Crystal record: CoTaN2 (P-6m2)

This crystal was modelled from MnTaN2 (P-6m2; itself made from WC by substitution) by replacing Mn by Co.

How was it computed?
VASP relaxed the cell in PBE, with PBE PAW potentials (N, Co, Ta_pv), a 520 eV cutoff, Gaussian smearing of 0.1 eV. A copy was also relaxed with the machine-learned potential PET-OMat-S.

Computing times, on virtual CPUs of a shared server
Method | k-points | One run
PBE (VASP) | 14×14×6 | 96 s on 1 CPU
PET-OMat-S | n/a | under 1 s on 1 CPU
One run is the wall time to compute the 4-atom cell from scratch, at fixed geometry with those k-points, plus any analysis of its bands, orbitals and charges, which differs between methods.

A machine-learned potential finds that this structure, once disturbed, distorts and gains at least 95 meV per atom. The density of states is a broadened average over interpolated bands, and can be 20% or more from the value at the Fermi level itself. The Fermi velocity is from interpolated bands, which at times puts it 10 to 20% too low. Bulk CoTaN2 was computed with parallel spins. At its relaxed geometry under PBE, the lower of two antiparallel starts ends within 15 meV per magnetic atom, so the true order is left open.

Where are the atoms?
The crystal is hexagonal (P-6m2). Its primitive cell in extended XYZ format, in Å:
4
Lattice="2.9533 0 0 -1.4766 2.5576 0 0 0 5.4243" pbc="T T T"
N 1.477 0.853 1.325
N 1.477 0.853 4.099
Co 0 0 2.712
Ta 0 0 0

What does the calculation predict?
Property | PBE | PET-OMat-S
Formation energy (eV/atom) | −0.260 | −0.350
Spin moment per atom (μB) | 0.63 | n/a
Volume per atom (Å³) | 10.24 | 10.25
Density of states at E_F (states/eV per atom) | 0.96 | n/a
Mean Fermi velocity (10⁵ m/s) | 1.7 | n/a

It has no band gap in PBE, and the states at the Fermi level are mainly Co d.

What is known of its stability?
At 0 K, PET-OMat-S finds it unstable, with imaginary vibration at the zone centre (down to 35i cm⁻¹).